Relaxed structures: In2O3

Films of In2O3 with (0001) faces were cut to different thicknesses. Each has the bulk's composition, and bare surfaces. The in-plane lattice was held at the bulk's, and all atoms relaxed.

The (0001) surface of In2O3 (R-3c), 4.9 Å film, relaxed in LDA (SIESTA):
10
Lattice="5.5071 0 0 -2.7536 4.7693 0 0 0 17.149" pbc="T T F"
In 0 3.18 7.038
O 3.741 0.12 7.349
O 0.987 1.47 7.349
O 3.533 3.18 7.349
In 0 0 8.575
In 2.754 1.59 8.575
O 1.767 0.12 9.8
O 4.52 1.47 9.8
O 1.974 3.18 9.8
In 0 3.18 10.111

The (0001) surface of In2O3 (R-3c), 7.3 Å film, relaxed in r2SCAN (VASP):
15
Lattice="5.5185 0 0 -2.7593 4.7792 0 0 0 19.5741" pbc="T T F"
O 3.682 0.17 7.333
O 1.066 1.506 7.333
O 3.531 3.104 7.333
In 0 3.186 7.313
In 0 0 8.299
In 2.759 1.593 8.665
O 1.732 0 9.787
O -0.866 1.5 9.787
O 1.893 3.279 9.787
In 0 3.186 10.909
In 0 0 11.275
O 0.771 1.676 12.241
O -1.694 3.273 12.241
O 0.922 4.609 12.241
In 2.759 1.593 12.261

The (0001) surface of In2O3 (R-3c), 7.3 Å film, relaxed in LDA (SIESTA):
15
Lattice="5.5071 0 0 -2.7536 4.7693 0 0 0 19.5741" pbc="T T F"
O 3.668 0.174 7.354
O 1.07 1.506 7.354
O 3.523 3.09 7.354
In 0 3.18 7.51
In 0 0 8.295
In 2.754 1.59 8.667
O 1.736 0 9.787
O -0.868 1.504 9.787
O 1.886 3.266 9.787
In 0 3.18 10.907
In 0 0 11.279
In 2.754 1.59 12.064
O 0.769 1.68 12.22
O -1.683 3.263 12.22
O 0.914 4.595 12.22

The (0001) surface of In2O3 (R-3c), 9.7 Å film, relaxed in r2SCAN (VASP):
20
Lattice="5.5185 0 0 -2.7593 4.7792 0 0 0 21.9991" pbc="T T F"
In 0 3.186 7.234
O 3.657 0.182 7.318
O 1.089 1.521 7.318
O 3.533 3.076 7.318
In 0 0 8.229
In 2.759 1.593 8.718
O -0.821 1.474 9.741
O 1.893 3.331 9.741
O -1.072 4.753 9.741
In 0 3.186 10.743
In 0 0 11.257
O 0.821 1.712 12.258
O -1.687 3.213 12.258
O 0.866 4.634 12.258
In 2.759 1.593 13.282
In 0 3.186 13.77
O 1.986 0.11 14.682
O 4.43 1.665 14.682
O 1.862 3.004 14.682
In 0 0 14.766

The (0001) surface of In2O3 (R-3c), 9.7 Å film, relaxed in LDA (SIESTA):
20
Lattice="5.5071 0 0 -2.7536 4.7693 0 0 0 21.9991" pbc="T T F"
O 3.626 0.201 7.353
O 1.114 1.529 7.353
O 3.52 3.04 7.353
In 0 3.18 7.452
In 0 0 8.187
In 2.754 1.59 8.773
O -0.794 1.485 9.734
O 1.865 3.34 9.734
O -1.071 4.714 9.734
In 0 3.18 10.78
In 0 0 11.219
O 0.794 1.695 12.265
O -1.683 3.235 12.265
O 0.889 4.609 12.265
In 2.754 1.59 13.227
In 0 3.18 13.812
In 0 0 14.547
O 1.987 0.14 14.646
O 4.393 1.651 14.646
O 1.881 2.979 14.646

The (0001) surface of In2O3 (R-3c), 12.1 Å film, relaxed in r2SCAN (VASP):
25
Lattice="5.5185 0 0 -2.7593 4.7792 0 0 0 24.4242" pbc="T T F"
In 0 3.186 7.173
O 3.663 0.175 7.307
O 1.08 1.519 7.307
O 3.535 3.085 7.307
In 0 0 8.252
In 2.759 1.593 8.698
O -0.837 1.454 9.746
O 1.919 3.328 9.746
O -1.082 4.777 9.746
In 0 3.186 10.677
In 0 0 11.318
O 0.824 1.759 12.212
O -1.648 3.186 12.212
O 0.824 4.613 12.212
In 2.759 1.593 13.106
In 0 3.186 13.747
O 1.922 0.139 14.678
O 4.437 1.595 14.678
O 1.919 3.045 14.678
In 0 0 15.726
In 2.759 1.593 16.173
O 3.839 0.074 17.117
O 0.904 1.418 17.117
O 3.535 3.288 17.117
In 0 3.186 17.251

The (0001) surface of In2O3 (R-3c), 12.1 Å film, relaxed in LDA (SIESTA):
25
Lattice="5.5071 0 0 -2.7536 4.7693 0 0 0 24.4242" pbc="T T F"
In 0 3.18 7.336
O 3.639 0.194 7.361
O 1.102 1.521 7.361
O 3.519 3.055 7.361
In 0 0 8.262
In 2.754 1.59 8.775
O -0.823 1.442 9.773
O 1.916 3.336 9.773
O -1.093 4.761 9.773
In 0 3.18 10.681
In 0 0 11.343
O 0.817 1.765 12.212
O -1.634 3.18 12.212
O 0.817 4.594 12.212
In 2.754 1.59 13.081
In 0 3.18 13.743
O 1.931 0.148 14.651
O 4.414 1.598 14.651
O 1.916 3.023 14.651
In 0 0 15.649
In 2.754 1.59 16.162
O 3.856 0.069 17.063
O 0.886 1.396 17.063
In 0 3.18 17.088
O 3.519 3.304 17.063
